Relaxed structures: Ge

A uniaxial stress strained pure Ge along [11-20]. Positive strain is tensile. The atoms and the rest of the lattice relaxed, so that the only stress is the imposed one.

Ge (P63/mmc), relaxed in HSE06 (our DFT code):
{"group": "P6_3/mmc", "cell": {"a": 4.012, "c": 13.161}, "sites": [["Ge", "4e", 0, 0, 0.0933], ["Ge", "4f", "1/3", "2/3", 0.1559]]}

Ge (P63/mmc), relaxed in SG4 (VASP):
{"group": "P6_3/mmc", "cell": {"a": 3.995, "c": 13.075}, "sites": [["Ge", "4e", 0, 0, 0.0933], ["Ge", "4f", "1/3", "2/3", 0.1558]]}

Ge (P63/mmc), -0.8% uniaxial strain along [11-20], relaxed in HSE06 (our DFT code):
{"group": "Cmcm", "cell": {"a": 3.98, "b": 6.963, "c": 13.173}, "sites": [["Ge", "8f", 0, 0.0001, 0.5932], ["Ge", "8f", 0, 0.3323, 0.156]]}

Ge (P63/mmc), -0.8% uniaxial strain along [11-20], relaxed in PBEsol (GPAW):
{"group": "Cmcm", "cell": {"a": 3.985, "b": 6.972, "c": 13.178}, "sites": [["Ge", "8f", 0, 0.0002, 0.0931], ["Ge", "8f", 0, 0.3324, 0.156]]}

Ge (P63/mmc), -0.8% uniaxial strain along [11-20], relaxed in r2SCAN (our DFT code):
{"group": "Cmcm", "cell": {"a": 3.972, "b": 6.948, "c": 13.152}, "sites": [["Ge", "8f", 0, 0, 0.5931], ["Ge", "8f", 0, 0.3324, 0.156]]}

Ge (P63/mmc), -0.8% uniaxial strain along [11-20], relaxed in LDA (VASP):
{"group": "Cmcm", "cell": {"a": 3.963, "b": 6.934, "c": 13.102}, "sites": [["Ge", "8f", 0, 0, 0.0931], ["Ge", "8f", 0, 0.3322, 0.156]]}

Ge (P63/mmc), -0.8% uniaxial strain along [11-20], relaxed in SG4 (VASP):
{"group": "Cmcm", "cell": {"a": 3.963, "b": 6.939, "c": 13.087}, "sites": [["Ge", "8f", 0, 0, 0.5932], ["Ge", "8f", 0, 0.3319, 0.1559]]}

Ge (P63/mmc), -0.8% uniaxial strain along [11-20], relaxed in r2SCAN+D3(BJ) (VASP):
{"group": "Cmcm", "cell": {"a": 3.959, "b": 6.925, "c": 13.109}, "sites": [["Ge", "8f", 0, 0.0001, 0.5931], ["Ge", "8f", 0, 0.3323, 0.156]]}

Ge (P63/mmc), -1.6% uniaxial strain along [11-20], relaxed in HSE06 (our DFT code):
{"group": "Cmcm", "cell": {"a": 3.948, "b": 6.976, "c": 13.185}, "sites": [["Ge", "8f", 0, 0.0001, 0.5931], ["Ge", "8f", 0, 0.3313, 0.1561]]}

Ge (P63/mmc), -1.6% uniaxial strain along [11-20], relaxed in PBEsol (GPAW):
{"group": "Cmcm", "cell": {"a": 3.953, "b": 6.984, "c": 13.196}, "sites": [["Ge", "8f", 0, 0.0002, 0.093], ["Ge", "8f", 0, 0.3313, 0.1562]]}

Ge (P63/mmc), -1.6% uniaxial strain along [11-20], relaxed in r2SCAN (our DFT code):
{"group": "Cmcm", "cell": {"a": 3.94, "b": 6.96, "c": 13.163}, "sites": [["Ge", "8f", 0, 0.0001, 0.593], ["Ge", "8f", 0, 0.3313, 0.1561]]}

Ge (P63/mmc), -1.6% uniaxial strain along [11-20], relaxed in LDA (VASP):
{"group": "Cmcm", "cell": {"a": 3.931, "b": 6.948, "c": 13.116}, "sites": [["Ge", "8f", 0, 0.0001, 0.093], ["Ge", "8f", 0, 0.3312, 0.1561]]}

Ge (P63/mmc), -1.6% uniaxial strain along [11-20], relaxed in SG4 (VASP):
{"group": "Cmcm", "cell": {"a": 3.931, "b": 6.955, "c": 13.102}, "sites": [["Ge", "8f", 0, 0.0002, 0.5931], ["Ge", "8f", 0, 0.3307, 0.156]]}

Ge (P63/mmc), -1.6% uniaxial strain along [11-20], relaxed in r2SCAN+D3(BJ) (VASP):
{"group": "Cmcm", "cell": {"a": 3.927, "b": 6.939, "c": 13.121}, "sites": [["Ge", "8f", 0, 0.0001, 0.593], ["Ge", "8f", 0, 0.3312, 0.1562]]}

Ge (P63/mmc), -2.4% uniaxial strain along [11-20], relaxed in HSE06 (our DFT code):
{"group": "Cmcm", "cell": {"a": 3.916, "b": 6.989, "c": 13.197}, "sites": [["Ge", "8f", 0, 0.0001, 0.5929], ["Ge", "8f", 0, 0.3303, 0.1563]]}

Ge (P63/mmc), -2.4% uniaxial strain along [11-20], relaxed in PBEsol (GPAW):
{"group": "Cmcm", "cell": {"a": 3.921, "b": 6.998, "c": 13.211}, "sites": [["Ge", "8f", 0, 0.0002, 0.0928], ["Ge", "8f", 0, 0.3303, 0.1563]]}

Ge (P63/mmc), -2.4% uniaxial strain along [11-20], relaxed in r2SCAN (our DFT code):
{"group": "Cmcm", "cell": {"a": 3.908, "b": 6.973, "c": 13.174}, "sites": [["Ge", "8f", 0, 0.0001, 0.5929], ["Ge", "8f", 0, 0.3303, 0.1563]]}

Ge (P63/mmc), -2.4% uniaxial strain along [11-20], relaxed in LDA (VASP):
{"group": "Cmcm", "cell": {"a": 3.899, "b": 6.962, "c": 13.134}, "sites": [["Ge", "8f", 0, 0.0001, 0.0929], ["Ge", "8f", 0, 0.3302, 0.1563]]}

Ge (P63/mmc), -2.4% uniaxial strain along [11-20], relaxed in SG4 (VASP):
{"group": "Cmcm", "cell": {"a": 3.899, "b": 6.968, "c": 13.112}, "sites": [["Ge", "8f", 0, 0.0001, 0.593], ["Ge", "8f", 0, 0.3298, 0.1562]]}

Ge (P63/mmc), -2.4% uniaxial strain along [11-20], relaxed in r2SCAN+D3(BJ) (VASP):
{"group": "Cmcm", "cell": {"a": 3.895, "b": 6.953, "c": 13.133}, "sites": [["Ge", "8f", 0, 0.0002, 0.5929], ["Ge", "8f", 0, 0.3302, 0.1563]]}

Ge (P63/mmc), -2.4% uniaxial strain along [11-20], other dimensions held, relaxed in HSE06 (our DFT code):
{"group": "Cmcm", "cell": {"a": 3.916, "b": 6.95, "c": 13.162}, "sites": [["Ge", "8f", 0, 0.0001, 0.5929], ["Ge", "8f", 0, 0.3308, 0.1563]]}

Ge (P63/mmc), -2.4% uniaxial strain along [11-20], other dimensions held, relaxed in PBEsol (GPAW):
{"group": "Cmcm", "cell": {"a": 3.921, "b": 6.958, "c": 13.161}, "sites": [["Ge", "8f", 0, 0.0002, 0.0929], ["Ge", "8f", 0, 0.3308, 0.1563]]}

Ge (P63/mmc), -2.4% uniaxial strain along [11-20], other dimensions held, relaxed in r2SCAN (our DFT code):
{"group": "Cmcm", "cell": {"a": 3.908, "b": 6.935, "c": 13.139}, "sites": [["Ge", "8f", 0, 0.0001, 0.5929], ["Ge", "8f", 0, 0.3308, 0.1563]]}

Ge (P63/mmc), -2.4% uniaxial strain along [11-20], other dimensions held, relaxed in LDA (VASP):
{"group": "Cmcm", "cell": {"a": 3.899, "b": 6.919, "c": 13.09}, "sites": [["Ge", "8f", 0, 0.0001, 0.0929], ["Ge", "8f", 0, 0.3307, 0.1563]]}

Ge (P63/mmc), -2.4% uniaxial strain along [11-20], other dimensions held, relaxed in SG4 (VASP):
{"group": "Cmcm", "cell": {"a": 3.899, "b": 6.919, "c": 13.074}, "sites": [["Ge", "8f", 0, 0, 0.5929], ["Ge", "8f", 0, 0.3305, 0.1562]]}

Ge (P63/mmc), -2.4% uniaxial strain along [11-20], other dimensions held, relaxed in r2SCAN+D3(BJ) (VASP):
{"group": "Cmcm", "cell": {"a": 3.895, "b": 6.912, "c": 13.096}, "sites": [["Ge", "8f", 0, 0.0001, 0.5928], ["Ge", "8f", 0, 0.3307, 0.1563]]}
